Relaxed structures: TiTaW2Mo4

The amount of Nb in TiTaW2Mo4 was varied, by putting it in place of one Ti atom in cells of 48 and 32 atoms. In each cell the atoms and the lattice relaxed.

TiTaW2Mo4 (R-3m), relaxed in r2SCAN:
{"group": "R-3m", "cell": {"a": 4.486, "c": 43.795}, "sites": [["Mo", "6c", 0, 0, 0.0619], ["Mo", "6c", 0, 0, 0.1876], ["Mo", "6c", 0, 0, 0.3126], ["Mo", "6c", 0, 0, 0.437], ["Ta", "6c", 0, 0, 0.1245], ["Ti", "6c", 0, 0, 0.3745], ["W", "3a", 0, 0, 0], ["W", "3b", 0, 0, 0.5], ["W", "6c", 0, 0, 0.251]]}

TiTaW2Mo4 (R-3m), relaxed in PBEsol:
{"group": "R-3m", "cell": {"a": 4.456, "c": 43.546}, "sites": [["Mo", "6c", 0, 0, 0.0618], ["Mo", "6c", 0, 0, 0.1876], ["Mo", "6c", 0, 0, 0.3127], ["Mo", "6c", 0, 0, 0.4369], ["Ta", "6c", 0, 0, 0.1245], ["Ti", "6c", 0, 0, 0.3745], ["W", "3a", 0, 0, 0], ["W", "3b", 0, 0, 0.5], ["W", "6c", 0, 0, 0.2511]]}

TiTaW2Mo4 (R-3m), relaxed in r2SCAN+rVV10:
{"group": "R-3m", "cell": {"a": 4.475, "c": 43.689}, "sites": [["Mo", "6c", 0, 0, 0.0619], ["Mo", "6c", 0, 0, 0.1876], ["Mo", "6c", 0, 0, 0.3126], ["Mo", "6c", 0, 0, 0.437], ["Ta", "6c", 0, 0, 0.1245], ["Ti", "6c", 0, 0, 0.3745], ["W", "3a", 0, 0, 0], ["W", "3b", 0, 0, 0.5], ["W", "6c", 0, 0, 0.251]]}

Nb substituting for Ti in TiTaW2Mo4 (R-3m), 16.7% Nb, relaxed in r2SCAN:
48
Lattice="-0.0008 -7.7687 0.0013 -6.7267 3.8836 -0.0025 2.2381 -1.2922 -14.6451" pbc="T T T"
W -0.005 -5.162 -14.631
W -2.259 -1.3 -14.632
W -4.476 2.584 -14.633
Mo -2.246 -3.883 -13.734
Mo -4.488 0.001 -13.735
Mo -0.003 0.002 -13.729
Ti -4.489 -2.589 -12.831
Ti -0.003 -2.587 -12.83
Ti -2.244 1.296 -12.831
Mo -0.003 -5.178 -11.918
Mo -2.245 -1.293 -11.919
Mo -4.487 2.591 -11.92
W -2.245 -3.883 -11.027
W -4.487 0.001 -11.028
W -0.003 0.002 -11.024
Mo -4.486 -2.589 -10.089
Mo -0.002 -2.589 -10.088
Mo -2.244 1.295 -10.089
Ta -0.002 -5.177 -9.173
Ta -2.245 -1.295 -9.175
Ta -4.486 2.59 -9.176
Mo -2.244 -3.883 -8.243
Mo -4.487 0 -8.244
Mo -0.001 0.001 -8.244
W -4.487 -2.589 -7.327
W -0.002 -2.588 -7.326
W -2.244 1.296 -7.329
Mo -0.003 -5.179 -6.406
Mo -2.244 -1.293 -6.408
Mo -4.486 2.59 -6.409
Ta -2.245 -3.884 -5.478
Ta -4.486 0.001 -5.48
Ta -0.003 0.001 -5.478
Mo -4.487 -2.589 -4.56
Mo -0.002 -2.588 -4.559
Mo -2.244 1.296 -4.561
W 0.009 -5.172 -3.63
W -2.244 -1.306 -3.631
W -4.497 2.596 -3.632
Mo -2.245 -3.881 -2.727
Mo -4.489 -0.001 -2.728
Mo 0 0 -2.726
Ti -4.486 -2.589 -1.812
Ti -0.002 -2.589 -1.81
Nb -2.243 1.295 -1.807
Mo 0 -5.177 -0.907
Mo -2.244 -1.297 -0.908
Mo -4.488 2.591 -0.91

Nb substituting for Ti in TiTaW2Mo4 (R-3m), 16.7% Nb, relaxed in PBEsol:
48
Lattice="-0.001 -7.7199 0.0029 -6.6842 3.8591 -0.0058 2.2186 -1.2809 -14.5615" pbc="T T T"
W -2.249 -1.288 -14.551
W -4.454 2.572 -14.553
W -0.01 -5.128 -14.548
Mo -2.237 -3.855 -13.658
Mo -4.465 0.004 -13.661
Mo -0.008 0.005 -13.652
Ti -4.465 -2.57 -12.76
Ti -0.008 -2.568 -12.757
Ti -2.236 1.291 -12.76
Mo -0.008 -5.143 -11.852
Mo -2.235 -1.282 -11.855
Mo -4.463 2.577 -11.858
W -2.236 -3.856 -10.966
W -4.463 0.004 -10.969
W -0.007 0.004 -10.963
Mo -4.462 -2.57 -10.037
Mo -0.006 -2.57 -10.034
Mo -2.234 1.29 -10.037
Ta -0.006 -5.143 -9.121
Ta -2.234 -1.284 -9.124
Ta -4.461 2.576 -9.127
Mo -2.233 -3.857 -8.198
Mo -4.461 0.002 -8.201
Mo -0.004 0.003 -8.198
W -4.461 -2.571 -7.287
W -0.005 -2.571 -7.284
W -2.233 1.289 -7.289
Mo -0.006 -5.145 -6.368
Mo -2.232 -1.283 -6.371
Mo -4.46 2.575 -6.374
Ta -2.233 -3.858 -5.447
Ta -4.46 0.002 -5.45
Ta -0.004 0.002 -5.447
Mo -4.46 -2.572 -4.532
Mo -0.004 -2.571 -4.529
Mo -2.232 1.288 -4.535
W 0.006 -5.139 -3.606
W -2.231 -1.296 -3.609
W -4.468 2.58 -3.612
Mo -2.231 -3.855 -2.709
Mo -4.463 -0.001 -2.712
Mo 0.001 0 -2.708
Ti -4.458 -2.573 -1.802
Ti -0.002 -2.572 -1.799
Nb -2.23 1.287 -1.798
Mo 0.001 -5.144 -0.899
Mo -2.23 -1.29 -0.902
Mo -4.461 2.575 -0.905

Nb substituting for Ti in TiTaW2Mo4 (R-3m), 25% Nb, relaxed in r2SCAN:
32
Lattice="-2.2456 3.8895 0 2.2456 3.8895 0 2.2456 1.2965 -29.2555" pbc="T T T"
Mo 2.246 6.483 -28.356
Ti 2.246 3.89 -27.459
Mo 0 5.186 -26.555
W 2.246 6.483 -25.662
Mo 2.246 3.89 -24.726
Ta 0 5.186 -23.814
Mo 2.246 6.483 -22.886
W 2.246 3.89 -21.973
Mo 0 5.186 -21.051
Ta 2.246 6.483 -20.125
Mo 2.246 3.89 -19.2
W 0 5.186 -18.29
Mo 2.246 6.483 -17.361
Nb 2.246 3.89 -16.435
Mo 0 5.186 -15.531
W 0 2.593 -14.58
Mo 2.246 3.89 -13.698
Ti 0 5.186 -12.79
Mo 0 2.593 -11.879
W 2.246 3.89 -10.986
Mo 0 5.186 -10.05
Ta 0 2.593 -9.139
Mo 2.246 3.89 -8.211
W 0 5.186 -7.294
Mo 0 2.593 -6.378
Ta 2.246 3.89 -5.451
Mo 0 5.186 -4.539
W 0 2.593 -3.604
Mo 2.246 3.89 -2.713
Ti 0 5.186 -1.807
Mo 0 2.593 -0.911
W 2.246 3.89 -0.005

Nb substituting for Ti in TiTaW2Mo4 (R-3m), 25% Nb, relaxed in PBEsol:
32
Lattice="-2.2311 3.8644 0 2.2311 3.8644 0 2.2311 1.2881 -29.0818" pbc="T T T"
Mo 2.231 6.441 -28.189
Ti 2.231 3.864 -27.295
Mo 0 5.153 -26.399
W 2.231 6.441 -25.51
Mo 2.231 3.864 -24.582
Ta 0 5.153 -23.673
Mo 2.231 6.441 -22.75
W 2.231 3.864 -21.841
Mo 0 5.153 -20.923
Ta 2.231 6.441 -20.003
Mo 2.231 3.864 -19.083
W 0 5.153 -18.176
Mo 2.231 6.441 -17.254
Nb 2.231 3.864 -16.336
Mo 0 5.153 -15.434
W 0 2.576 -14.496
Mo 2.231 3.864 -13.615
Ti 0 5.153 -12.715
Mo 0 2.576 -11.814
W 2.231 3.864 -10.923
Mo 0 5.153 -9.996
Ta 0 2.576 -9.088
Mo 2.231 3.864 -8.165
W 0 5.153 -7.253
Mo 0 2.576 -6.341
Ta 2.231 3.864 -5.42
Mo 0 5.153 -4.51
W 0 2.576 -3.582
Mo 2.231 3.864 -2.695
Ti 0 5.153 -1.796
Mo 0 2.576 -0.904
W 2.231 3.864 -0.005

Nb substituting for Ti in TiTaW2Mo4 (R-3m), 25% Nb, relaxed in r2SCAN+rVV10:
32
Lattice="-2.24 3.8799 0 2.24 3.8799 0 2.24 1.2933 -29.184" pbc="T T T"
Mo 2.24 6.466 -28.287
Ti 2.24 3.88 -27.392
Mo 0 5.173 -26.49
W 2.24 6.466 -25.598
Mo 2.24 3.88 -24.666
Ta 0 5.173 -23.756
Mo 2.24 6.466 -22.83
W 2.24 3.88 -21.919
Mo 0 5.173 -20.999
Ta 2.24 6.466 -20.076
Mo 2.24 3.88 -19.153
W 0 5.173 -18.245
Mo 2.24 6.466 -17.319
Nb 2.24 3.88 -16.395
Mo 0 5.173 -15.493
W 0 2.587 -14.545
Mo 2.24 3.88 -13.664
Ti 0 5.173 -12.758
Mo 0 2.587 -11.851
W 2.24 3.88 -10.959
Mo 0 5.173 -10.026
Ta 0 2.587 -9.117
Mo 2.24 3.88 -8.191
W 0 5.173 -7.277
Mo 0 2.587 -6.363
Ta 2.24 3.88 -5.439
Mo 0 5.173 -4.528
W 0 2.587 -3.596
Mo 2.24 3.88 -2.706
Ti 0 5.173 -1.803
Mo 0 2.587 -0.908
W 2.24 3.88 -0.005
